InB5N4Sb2 (Cm)

This crystal was modelled from AlB5N4P2 (Cm; itself made from BN by substitution) by replacing Al by In, then replacing P by Sb.

VASP relaxed the cell in rev-vdW-DF2, with PBE PAW potentials (B, N, In_d, Sb), a 520 eV cutoff, Gaussian smearing of 0.1 eV.

Computing times, on virtual CPUs of a shared server
Method | k-points | One run
rev-vdW-DF2 (VASP) | 11×11×11 | 3.4 min on 12 CPUs
One run is the wall time to compute the 12-atom cell from scratch, at fixed geometry with those k-points, plus any analysis of its bands, orbitals and charges, which differs between methods.

An atom moved by 1.5 Å as the cell relaxed, so its bonds may not be those that it was built with. A machine-learned potential finds that this structure, once disturbed, distorts and gains at least 342 meV per atom. The density of states is a broadened average over interpolated bands, and can be 20% or more from the value at the Fermi level itself.

The crystal is monoclinic (Cm). Its primitive cell in extended XYZ format, in Å:
12
Lattice="0 -2.7131 0 -7.7717 1.3565 -0.0286 -2.5442 1.3565 -7.6483" pbc="T T T"
B -8.333 1.357 -5.547
B -7.693 1.357 -3.387
B -4.873 0 -2.307
B -2.701 -1.357 -5.854
B -1.875 -1.357 -2.611
N -7.111 1.357 -4.685
N -3.361 0 -5.813
N -1.401 0 -3.019
N -8.972 0 -5.836
In -5.207 0 -4.597
Sb -6.931 0 -1.444
Sb -3.437 -1.357 -0.962

Method | Formation energy (eV/atom) | Volume per atom (Å³) | Density of states within 0.4 eV of E_F (states/eV per atom)
rev-vdW-DF2 | −0.065 | 13.42 | 0.10

It has no band gap in rev-vdW-DF2.